Relaxed structures: ZnGeP2

Films of ZnGeP2 with (110) faces were cut to different thicknesses. Each has the bulk's composition, and bare surfaces. The in-plane lattice was held at the bulk's, and all atoms relaxed.

The (110) surface of ZnGeP2 (I-42d), 9.7 Å film, relaxed in PBE:
20
Lattice="6.6727 0 0 -2.1395 6.3204 0 0 0 20.8043" pbc="T T F"
P 2.287 5.588 6.149
P -0.043 2.352 6.463
Ge 6.358 0.076 6.945
Zn 2.082 3.388 6.906
Zn 1.354 6.252 8.31
P -0.919 5.476 8.431
P 3.458 2.313 8.471
Ge -0.994 3.109 8.473
P 0.112 2.339 10.442
Ge 2.354 3.097 10.402
P 2.354 5.465 10.362
Zn -2.068 6.269 10.402
P 3.451 2.304 12.333
Ge 1.27 6.265 12.331
P -0.949 5.435 12.373
Zn -0.954 3.033 12.495
Ge 6.499 0.273 13.86
Zn 1.992 3.262 13.899
P 2.292 5.607 14.341
P -0.026 2.363 14.656
